Computed properties of Mg2CdZn2S5 (Imm2)

Mg2CdZn2S5 was built from Mg2CdZn2O5 (Imm2; itself made from ZnO by substitution) by replacing O by S.

r2SCAN: meta-GGA DFT, gave the structure
HSEsol: hybrid DFT, at the r2SCAN geometry
PBEsol: plane-wave DFT, relaxed for itself

Computing times, on virtual CPUs of a shared Intel Xeon (Granite Rapids) server
Method | k-points | One run
r2SCAN | 6×6×6 | 2.4 min on 2 CPUs
PBEsol | 6×6×6 | 2.3 min on 1 CPU
r2SCAN+D3(BJ)-ATM | 6×6×6 | 1.7 min on 1 CPU
HSEsol | 4×4×4 | 1.9 min on 8 CPUs
One run is the wall time to compute the 10-atom cell from scratch, at fixed geometry with those k-points, plus any analysis of its bands, orbitals and charges, which differs between methods.

The formation energy's elemental references include the S8 molecule.

Property | Method and value
Band gap (eV) | r2SCAN gives 2.66, HSEsol gives 3.10, PBEsol gives 2.05
Formation energy (eV/atom) | r2SCAN gives −1.218, PBEsol gives −1.018
Volume per atom (Å³) | r2SCAN gives 21.88, PBEsol gives 21.55
Mean static permittivity | r2SCAN gives 7.7, PBEsol gives 8.2
Bulk modulus (GPa) | PBEsol gives 66
Harmonic-mean electron mass (m_e) | r2SCAN gives 0.235, PBEsol gives 0.200

In r2SCAN the gap is direct; the valence edge is mainly S p; the conduction edge is mainly S s, Zn s and Cd s.

At 0 K, r2SCAN finds no imaginary vibration at the zone centre.

{"space_group": "Imm2 (No. 44)", "abc_angstrom": [3.941, 3.944, 28.159], "angles": [90, 90, 90], "sites": [["S", "2b", 0, 0.5, 0.0518], ["S", "2b", 0.5, 0, 0.1436], ["S", "2b", 0, 0.5, 0.246], ["S", "2b", 0.5, 0, 0.3481], ["S", "2b", 0, 0.5, 0.4604], ["Mg", "2a", 0, 0, 0.1948], ["Mg", "2a", 0, 0, 0.7973], ["Zn", "2a", 0, 0, 0.006], ["Zn", "2a", 0, 0, 0.5977], ["Cd", "2a", 0, 0, 0.4043]]}